Hexagonal PuGaSn from first principles

PuGaSn was modelled from PuGa2 (P6/mmm) by making a 1 + 1 superlattice of Ga and Sn (0001) planes.

The geometry is from PBEsol (VASP, 450 eV cutoff) under symmetry constraints. Single-point runs followed with PBEsol+SOC (VASP).

Computing times, on virtual CPUs of a shared Intel Xeon server
Method | k-points | One run
PBEsol (VASP) | 10×10×6 | 2.1 min on 8 CPUs
PBEsol+SOC (VASP) | 10×10×6 | 6.9 min on 8 CPUs
r2SCAN (VASP) | 10×10×6 | 3.6 min on 16 CPUs
r2SCAN-L (VASP) | 10×10×6 | 38 min on 4 CPUs
One run is the wall time to compute the 6-atom cell from scratch, at fixed geometry with those k-points, plus any analysis of its bands, orbitals and charges, which differs between methods.

A machine-learned potential finds that this structure, once disturbed, distorts and gains at least 25 meV per atom. In compounds of U, Np and Pu the orbital moment opposes the spin and is usually the larger, so a spin moment doesn't compare with a measured moment. Several 5f metals to which DFT gives moments, such as δ-Pu and UAl2, really have no magnetic order. Spin-orbit coupling is strong in a 5f shell, and a method leaves it out unless its name or settings say otherwise. Energies that count from Pu use its fcc form with parallel spins, and not the stable α phase. PBEsol: Without a Hubbard U, the 5f levels lie too near the Fermi level, and PBEsol's volumes for magnetic 5f compounds are typically 4 to 5% below the measured ones. PBEsol+SOC: Without a Hubbard U, the 5f levels lie too near the Fermi level. The spins were started parallel, and another order may lie lower.

The crystal is hexagonal (P6/mmm). Its primitive cell in POSCAR format:
PuGaSn
1.0
4.8778 0 0
-2.4389 4.2243 0
0 0 6.4299
Sn Ga Pu
2 2 2
Direct
0.6667 0.3333 0.25
0.3333 0.6667 0.25
0.6667 0.3333 0.75
0.3333 0.6667 0.75
0 0 0.9888
0 0 0.5112

At 0 K, the machine-learned potential PET-OMat-S finds it unstable, with imaginary vibration at the zone centre (down to 32i cm⁻¹).

Method | Formation energy (eV/atom) | Spin moment per atom (μB) | Volume per atom (Å³)
PBEsol | −0.348 | 1.86 | 22.08
PBEsol+SOC | n/a | 1.72 | n/a

It has no band gap in PBEsol, and the states at the Fermi level are mainly Pu f.